Relaxed structures: InGaN2

In InGaN2, one Ga atom in 9 was replaced by B, Zn or Sn. All runs used one cell of 36 atoms, in which the atoms and the lattice relaxed.

B substituting for Ga in InGaN2 (P3m1), 1 in 9, relaxed in PBE (VASP):
{"group": "R3m", "cell": {"a": 10.084, "c": 16.551}, "sites": [["B", "3a", 0, 0, 0.2171], ["Ga", "3a", 0, 0, 0.5535], ["Ga", "3a", 0, 0, 0.8881], ["Ga", "18c", 0.0061, 0.3361, 0.8869], ["In", "9b", 0.1085, 0.217, 0.0598], ["In", "9b", 0.1087, 0.2174, 0.3833], ["In", "9b", 0.1107, 0.2215, 0.7203], ["N", "3a", 0, 0, 0.1226], ["N", "3a", 0, 0, 0.438], ["N", "3a", 0, 0, 0.7717], ["N", "9b", 0.0953, 0.1906, 0.2505], ["N", "9b", 0.1101, 0.2203, 0.9264], ["N", "9b", 0.1107, 0.5553, 0.2558], ["N", "18c", 0.0004, 0.3358, 0.1033]]}

Zn substituting for Ga in InGaN2 (P3m1), 1 in 9, spin-polarized, relaxed in PBE (VASP):
{"group": "R3m", "cell": {"a": 10.195, "c": 16.714}, "sites": [["Ga", "3a", 0, 0, 0.2209], ["Ga", "3a", 0, 0, 0.5543], ["Ga", "18c", 0.0017, 0.3335, 0.8877], ["In", "9b", 0.1108, 0.5554, 0.0545], ["In", "9b", 0.1109, 0.5554, 0.7203], ["In", "9b", 0.1109, 0.2219, 0.7208], ["N", "3a", 0, 0, 0.1039], ["N", "3a", 0, 0, 0.4373], ["N", "3a", 0, 0, 0.7676], ["N", "9b", 0.102, 0.551, 0.5909], ["N", "9b", 0.1102, 0.5551, 0.2558], ["N", "9b", 0.111, 0.2221, 0.2565], ["N", "18c", 0.0002, 0.3334, 0.7709], ["Zn", "3a", 0, 0, 0.8881]]}

Sn substituting for Ga in InGaN2 (P3m1), 1 in 9, relaxed in PBE (VASP):
{"group": "R3m", "cell": {"a": 10.269, "c": 16.805}, "sites": [["Ga", "3a", 0, 0, 0.554], ["Ga", "3a", 0, 0, 0.8866], ["Ga", "18c", 0.0039, 0.334, 0.5536], ["In", "9b", 0.1076, 0.5538, 0.7192], ["In", "9b", 0.1092, 0.5546, 0.0576], ["In", "9b", 0.111, 0.222, 0.7213], ["N", "3a", 0, 0, 0.0983], ["N", "3a", 0, 0, 0.4371], ["N", "3a", 0, 0, 0.7702], ["N", "9b", 0.1008, 0.5504, 0.9252], ["N", "9b", 0.1111, 0.2222, 0.5896], ["N", "9b", 0.1111, 0.5556, 0.5888], ["N", "18c", 0.0016, 0.3343, 0.7709], ["Sn", "3a", 0, 0, 0.2221]]}
